Relaxed structures: TiNbVSn

Films of TiNbVSn with (110) faces were cut to different thicknesses. Each has the bulk's composition, and bare surfaces. The in-plane lattice was held at the bulk's, and all atoms relaxed.

TiNbVSn (F-43m), spin-polarized, relaxed in PBEsol:
{"group": "F-43m", "cell": {"a": 6.417}, "sites": [["Nb", "4c", 0.25, 0.25, 0.25], ["Sn", "4d", 0.25, 0.25, 0.75], ["Ti", "4a", 0, 0, 0], ["V", "4b", 0, 0, 0.5]]}

The (110) surface of TiNbVSn (F-43m), 4.5 Å film, spin-polarized, relaxed in PBEsol:
8
Lattice="6.4172 0 0 0 4.5377 0 0 0 15.2688" pbc="T T F"
Sn 1.527 0 6.116
Nb 4.863 0 6.51
Ti 3.13 2.269 6.679
V 0.106 2.269 6.86
V 3.315 0 8.409
Ti 6.338 0 8.59
Nb 1.654 2.269 8.758
Sn 4.736 2.269 9.153

The (110) surface of TiNbVSn (F-43m), 6.8 Å film, spin-polarized, relaxed in r2SCAN (doubtful):
12
Lattice="6.5211 0 0 0 4.6111 0 0 0 17.5375" pbc="T T F"
Sn 1.616 0 6.346
Ti 3.276 2.306 6.447
Nb 4.92 0 6.55
V 6.484 2.306 6.596
V 3.262 0 8.769
Ti 6.517 0 8.769
Nb 1.719 2.306 8.769
Sn 4.818 2.306 8.769
V 6.484 2.306 10.941
Nb 4.92 0 10.987
Ti 3.276 2.306 11.091
Sn 1.616 0 11.192

The (110) surface of TiNbVSn (F-43m), 6.8 Å film, spin-polarized, relaxed in PBEsol:
12
Lattice="6.4172 0 0 0 4.5377 0 0 0 17.5375" pbc="T T F"
Sn 1.591 0 6.41
Ti 3.288 2.269 6.45
Nb 4.832 0 6.603
V 6.349 2.269 6.615
V 3.215 0 8.769
Ti 6.413 0 8.769
Nb 1.632 2.269 8.769
Sn 4.748 2.269 8.769
Nb 4.832 0 10.934
V 6.349 2.269 10.922
Sn 1.591 0 11.128
Ti 3.288 2.269 11.088

The (110) surface of TiNbVSn (F-43m), 9.1 Å film, spin-polarized, relaxed in r2SCAN (doubtful):
16
Lattice="6.5211 0 0 0 4.6111 0 0 0 19.8063" pbc="T T F"
Sn 1.626 0 6.296
Ti 3.323 2.306 6.448
Nb 4.877 0 6.521
V 6.477 2.306 6.587
Ti 0.001 0 8.688
V 3.268 0 8.704
Nb 1.644 2.306 8.727
Sn 4.867 2.306 8.832
Sn 1.606 0 10.974
Nb 4.905 0 11.079
V 0.008 2.306 11.102
Ti 3.262 2.306 11.119
V 3.217 0 13.22
Nb 1.617 2.306 13.285
Ti 0.063 0 13.359
Sn 4.887 2.306 13.51

The (110) surface of TiNbVSn (F-43m), 9.1 Å film, spin-polarized, relaxed in PBEsol:
16
Lattice="6.4172 0 0 0 4.5377 0 0 0 19.8063" pbc="T T F"
Sn 1.583 0 6.326
Ti 3.304 2.269 6.528
Nb 4.823 0 6.572
V 6.337 2.269 6.673
V 3.232 0 8.662
Ti 6.396 0 8.675
Nb 1.622 2.269 8.735
Sn 4.789 2.269 8.913
Sn 1.581 0 10.893
Nb 4.831 0 11.071
V 0.024 2.269 11.144
Ti 3.187 2.269 11.132
V 3.128 0 13.134
Nb 1.614 2.269 13.235
Ti 0.095 0 13.278
Sn 4.792 2.269 13.48
